Relaxed structures: VP4

Biaxial strain was applied to VP4 in the (100) plane. Positive strain is tensile. The atoms and the rest of the lattice relaxed, so that the only stress is the imposed one.

VP4 (C2/c), relaxed in HISS (our DFT code):
{"group": "C2/c", "cell": {"a": 5.18, "b": 10.921, "c": 5.73, "beta": 109.95}, "sites": [["P", "8f", 0.2244, 0.2768, 0.3089], ["P", "8f", 0.2246, 0.4095, 0.8207], ["V", "4e", 0, 0.0623, 0.75]]}

VP4 (C2/c), relaxed in HSE06 (our DFT code):
{"group": "C2/c", "cell": {"a": 5.205, "b": 10.91, "c": 5.754, "beta": 110.09}, "sites": [["P", "8f", 0.2254, 0.4096, 0.8234], ["P", "8f", 0.2255, 0.2783, 0.3094], ["V", "4e", 0, 0.0615, 0.75]]}

VP4 (C2/c), relaxed in LDA (SIESTA):
{"group": "C2/c", "cell": {"a": 5.21, "b": 10.839, "c": 5.719, "beta": 110.01}, "sites": [["P", "8f", 0.2254, 0.4095, 0.8255], ["P", "8f", 0.2263, 0.2806, 0.3085], ["V", "4e", 0, 0.0607, 0.75]]}

VP4 (C2/c), -0.8% biaxial strain in the (100) plane, relaxed in r2SCAN (our DFT code):
{"group": "C2/c", "cell": {"a": 5.26, "b": 10.873, "c": 5.8, "beta": 110.3}, "sites": [["P", "8f", 0.2241, 0.4106, 0.8236], ["P", "8f", 0.2246, 0.2778, 0.3098], ["V", "4e", 0, 0.0624, 0.75]]}

VP4 (C2/c), -0.8% biaxial strain in the (100) plane, relaxed in PBEsol (our DFT code):
{"group": "C2/c", "cell": {"a": 5.226, "b": 10.804, "c": 5.7, "beta": 109.9}, "sites": [["P", "8f", 0.2246, 0.4088, 0.8254], ["P", "8f", 0.2258, 0.281, 0.3084], ["V", "4e", 0, 0.0602, 0.75]]}

VP4 (C2/c), -0.8% biaxial strain in the (100) plane, relaxed in HSE06 (our DFT code):
{"group": "C2/c", "cell": {"a": 5.218, "b": 10.823, "c": 5.708, "beta": 109.86}, "sites": [["P", "8f", 0.2244, 0.4093, 0.8241], ["P", "8f", 0.2249, 0.2793, 0.3087], ["V", "4e", 0, 0.0609, 0.75]]}

VP4 (C2/c), -0.8% biaxial strain in the (100) plane, relaxed in LDA (SIESTA):
{"group": "C2/c", "cell": {"a": 5.224, "b": 10.752, "c": 5.674, "beta": 109.77}, "sites": [["P", "8f", 0.2243, 0.4091, 0.8261], ["P", "8f", 0.2255, 0.2815, 0.3079], ["V", "4e", 0, 0.06, 0.75]]}

VP4 (C2/c), -1.6% biaxial strain in the (100) plane, relaxed in r2SCAN (our DFT code):
{"group": "C2/c", "cell": {"a": 5.272, "b": 10.785, "c": 5.753, "beta": 110.09}, "sites": [["P", "8f", 0.2232, 0.4103, 0.8241], ["P", "8f", 0.224, 0.2787, 0.3091], ["V", "4e", 0, 0.0617, 0.75]]}

VP4 (C2/c), -1.6% biaxial strain in the (100) plane, relaxed in PBEsol (our DFT code):
{"group": "C2/c", "cell": {"a": 5.24, "b": 10.717, "c": 5.654, "beta": 109.67}, "sites": [["P", "8f", 0.2235, 0.4086, 0.826], ["P", "8f", 0.225, 0.2819, 0.3077], ["V", "4e", 0, 0.0595, 0.75]]}

VP4 (C2/c), -1.6% biaxial strain in the (100) plane, relaxed in HSE06 (our DFT code):
{"group": "C2/c", "cell": {"a": 5.23, "b": 10.735, "c": 5.662, "beta": 109.64}, "sites": [["P", "8f", 0.2234, 0.4091, 0.8248], ["P", "8f", 0.2243, 0.2802, 0.3081], ["V", "4e", 0, 0.0603, 0.75]]}

VP4 (C2/c), -1.6% biaxial strain in the (100) plane, relaxed in LDA (SIESTA):
{"group": "C2/c", "cell": {"a": 5.239, "b": 10.665, "c": 5.628, "beta": 109.53}, "sites": [["P", "8f", 0.2232, 0.4089, 0.8267], ["P", "8f", 0.2248, 0.2825, 0.3073], ["V", "4e", 0, 0.0593, 0.75]]}

VP4 (C2/c), -2.4% biaxial strain in the (100) plane, relaxed in r2SCAN (our DFT code):
{"group": "C2/c", "cell": {"a": 5.285, "b": 10.697, "c": 5.706, "beta": 109.84}, "sites": [["P", "8f", 0.2222, 0.4101, 0.8248], ["P", "8f", 0.2234, 0.2796, 0.3085], ["V", "4e", 0, 0.0611, 0.75]]}

VP4 (C2/c), -2.4% biaxial strain in the (100) plane, relaxed in PBEsol (our DFT code):
{"group": "C2/c", "cell": {"a": 5.256, "b": 10.629, "c": 5.608, "beta": 109.44}, "sites": [["P", "8f", 0.2224, 0.4084, 0.8265], ["P", "8f", 0.2243, 0.2829, 0.3071], ["V", "4e", 0, 0.0588, 0.75]]}

VP4 (C2/c), -2.4% biaxial strain in the (100) plane, relaxed in HISS (our DFT code):
{"group": "C2/c", "cell": {"a": 5.215, "b": 10.651, "c": 5.636, "beta": 109.58}, "sites": [["P", "8f", 0.2225, 0.4088, 0.8241], ["P", "8f", 0.2231, 0.2796, 0.308], ["V", "4e", 0, 0.0605, 0.75]]}

VP4 (C2/c), -2.4% biaxial strain in the (100) plane, relaxed in HSE06 (our DFT code):
{"group": "C2/c", "cell": {"a": 5.243, "b": 10.648, "c": 5.616, "beta": 109.41}, "sites": [["P", "8f", 0.2224, 0.4089, 0.8255], ["P", "8f", 0.2237, 0.2811, 0.3075], ["V", "4e", 0, 0.0597, 0.75]]}

VP4 (C2/c), -2.4% biaxial strain in the (100) plane, relaxed in LDA (SIESTA):
{"group": "C2/c", "cell": {"a": 5.255, "b": 10.579, "c": 5.582, "beta": 109.31}, "sites": [["P", "8f", 0.2221, 0.4086, 0.8273], ["P", "8f", 0.224, 0.2834, 0.3066], ["V", "4e", 0, 0.0586, 0.75]]}

VP4 (C2/c), -2.4% biaxial strain in the (100) plane, other dimensions held, relaxed in r2SCAN (our DFT code):
{"group": "C2/c", "cell": {"a": 5.233, "b": 10.697, "c": 5.706, "beta": 110.11}, "sites": [["P", "8f", 0.2228, 0.4098, 0.8247], ["P", "8f", 0.2242, 0.2797, 0.3089], ["V", "4e", 0, 0.0611, 0.75]]}

VP4 (C2/c), -2.4% biaxial strain in the (100) plane, other dimensions held, relaxed in PBEsol (our DFT code):
{"group": "C2/c", "cell": {"a": 5.196, "b": 10.629, "c": 5.608, "beta": 109.7}, "sites": [["P", "8f", 0.2232, 0.4079, 0.8265], ["P", "8f", 0.2252, 0.283, 0.3077], ["V", "4e", 0, 0.0587, 0.75]]}

VP4 (C2/c), -2.4% biaxial strain in the (100) plane, other dimensions held, relaxed in HSE06 (our DFT code):
{"group": "C2/c", "cell": {"a": 5.194, "b": 10.648, "c": 5.616, "beta": 109.66}, "sites": [["P", "8f", 0.2231, 0.4085, 0.8254], ["P", "8f", 0.2244, 0.2813, 0.3079], ["V", "4e", 0, 0.0596, 0.75]]}

VP4 (C2/c), -2.4% biaxial strain in the (100) plane, other dimensions held, relaxed in LDA (SIESTA):
{"group": "C2/c", "cell": {"a": 5.196, "b": 10.579, "c": 5.582, "beta": 109.57}, "sites": [["P", "8f", 0.2228, 0.4082, 0.8271], ["P", "8f", 0.2249, 0.2835, 0.3072], ["V", "4e", 0, 0.0585, 0.75]]}
